Relaxed structures: TiVW

Films of TiVW with (100) faces were cut to different thicknesses. Each has the bulk's composition, and bare surfaces. Indices refer to the conventional cell of the ordered crystal (P4/nmm). The in-plane lattice was held at the bulk's, and all atoms relaxed.

TiVW (P4/nmm), relaxed in r2SCAN:
{"group": "P4/nmm", "origin": 2, "cell": {"a": 3.116, "c": 9.47}, "sites": [["Ti", "2c", 0.25, 0.25, 0.8992], ["V", "2c", 0.25, 0.25, 0.5815], ["W", "2c", 0.25, 0.25, 0.2672]]}

The (100) surface of TiVW (P4/nmm), 6.2 Å film, relaxed in r2SCAN:
12
Lattice="3.1165 0 0 0 9.4698 0 0 0 17.6327" pbc="T T F"
Ti 1.558 0.868 6.55
V 1.558 4.093 6.584
W 1.558 6.68 6.683
W 0 2.508 7.886
V 0 5.513 8.138
Ti 0 8.56 8.118
Ti 1.558 0.91 9.515
V 1.558 3.957 9.494
W 1.558 6.961 9.747
W 0 2.79 10.95
V 0 5.376 11.049
Ti 0 8.602 11.083

The (100) surface of TiVW (P4/nmm), 6.2 Å film, relaxed in PBEsol:
12
Lattice="3.0884 0 0 0 9.3922 0 0 0 17.6327" pbc="T T F"
Ti 1.544 0.88 6.564
V 1.544 4.093 6.59
W 1.544 6.631 6.68
W 0 2.48 7.911
V 0 5.47 8.147
Ti 0 8.5 8.107
Ti 1.544 0.892 9.525
V 1.544 3.922 9.485
W 1.544 6.913 9.722
W 0 2.761 10.952
V 0 5.3 11.043
Ti 0 8.512 11.069

The (100) surface of TiVW (P4/nmm), 7.7 Å film, relaxed in r2SCAN:
15
Lattice="3.1165 0 0 0 9.4698 0 0 0 19.1769" pbc="T T F"
Ti 1.558 0.935 6.476
W 1.558 6.875 6.725
V 1.558 3.971 6.768
Ti 0 8.613 7.914
W 0 2.466 7.99
V 0 5.515 8.096
Ti 1.558 0.882 9.588
V 1.558 3.982 9.588
W 1.558 7.06 9.588
V 0 5.515 11.081
W 0 2.466 11.186
Ti 0 8.613 11.263
V 1.558 3.971 12.409
W 1.558 6.875 12.452
Ti 1.558 0.935 12.7

The (100) surface of TiVW (P4/nmm), 7.7 Å film, relaxed in PBEsol:
15
Lattice="3.0884 0 0 0 9.3922 0 0 0 19.1769" pbc="T T F"
Ti 1.544 0.915 6.487
W 1.544 6.842 6.741
V 1.544 3.941 6.779
Ti 0 8.555 7.934
W 0 2.434 7.999
V 0 5.462 8.1
Ti 1.544 0.872 9.588
V 1.544 3.944 9.588
W 1.544 6.999 9.588
V 0 5.462 11.076
W 0 2.434 11.178
Ti 0 8.555 11.243
V 1.544 3.941 12.398
W 1.544 6.842 12.435
Ti 1.544 0.915 12.69

The (100) surface of TiVW (P4/nmm), 9.3 Å film, relaxed in r2SCAN:
18
Lattice="3.1165 0 0 0 9.4698 0 0 0 20.7211" pbc="T T F"
Ti 1.558 1.024 6.497
W 1.558 6.662 6.639
V 1.558 4.155 6.699
Ti 0 8.531 7.836
W 0 2.515 7.963
V 0 5.504 8.215
Ti 1.558 0.856 9.459
V 1.558 3.913 9.592
W 1.558 7.079 9.605
W 0 2.39 11.116
V 0 5.557 11.13
Ti 0 8.614 11.262
V 1.558 3.966 12.506
W 1.558 6.954 12.758
Ti 1.558 0.939 12.886
V 0 5.315 14.022
W 0 2.808 14.082
Ti 0 8.446 14.224

The (100) surface of TiVW (P4/nmm), 9.3 Å film, relaxed in PBEsol:
18
Lattice="3.0884 0 0 0 9.3922 0 0 0 20.7211" pbc="T T F"
Ti 1.544 1.01 6.515
V 1.544 4.13 6.713
W 1.544 6.646 6.661
Ti 0 8.484 7.863
W 0 2.488 7.983
V 0 5.458 8.225
Ti 1.544 0.844 9.472
V 1.544 3.889 9.59
W 1.544 7.022 9.604
W 0 2.371 11.118
V 0 5.504 11.131
Ti 0 8.549 11.249
V 1.544 3.934 12.496
W 1.544 6.904 12.738
Ti 1.544 0.908 12.858
V 0 5.262 14.008
W 0 2.747 14.06
Ti 0 8.382 14.206

The (100) surface of TiVW (P4/nmm), 10.8 Å film, relaxed in r2SCAN:
21
Lattice="3.1165 0 0 0 9.4698 0 0 0 22.2653" pbc="T T F"
Ti 1.558 1.01 6.485
W 1.558 6.638 6.641
V 1.558 4.102 6.673
Ti 0 8.534 7.848
W 0 2.532 7.942
V 0 5.497 8.197
Ti 1.558 0.91 9.437
W 1.558 7.061 9.584
V 1.558 3.938 9.651
W 0 2.467 11.133
V 0 5.571 11.133
Ti 0 8.6 11.133
V 1.558 3.938 12.615
W 1.558 7.061 12.681
Ti 1.558 0.91 12.828
V 0 5.497 14.069
W 0 2.532 14.324
Ti 0 8.534 14.417
V 1.558 4.102 15.592
W 1.558 6.638 15.625
Ti 1.558 1.01 15.781

The (100) surface of TiVW (P4/nmm), 10.8 Å film, relaxed in PBEsol:
21
Lattice="3.0884 0 0 0 9.3922 0 0 0 22.2653" pbc="T T F"
Ti 1.544 1.012 6.519
V 1.544 4.083 6.685
W 1.544 6.59 6.662
Ti 0 8.471 7.87
W 0 2.508 7.974
V 0 5.447 8.222
Ti 1.544 0.886 9.457
W 1.544 7.004 9.593
V 1.544 3.904 9.656
W 0 2.426 11.133
V 0 5.515 11.133
Ti 0 8.537 11.133
V 1.544 3.904 12.609
W 1.544 7.004 12.672
Ti 1.544 0.886 12.808
V 0 5.447 14.043
W 0 2.508 14.291
Ti 0 8.471 14.395
V 1.544 4.083 15.58
W 1.544 6.59 15.603
Ti 1.544 1.012 15.746
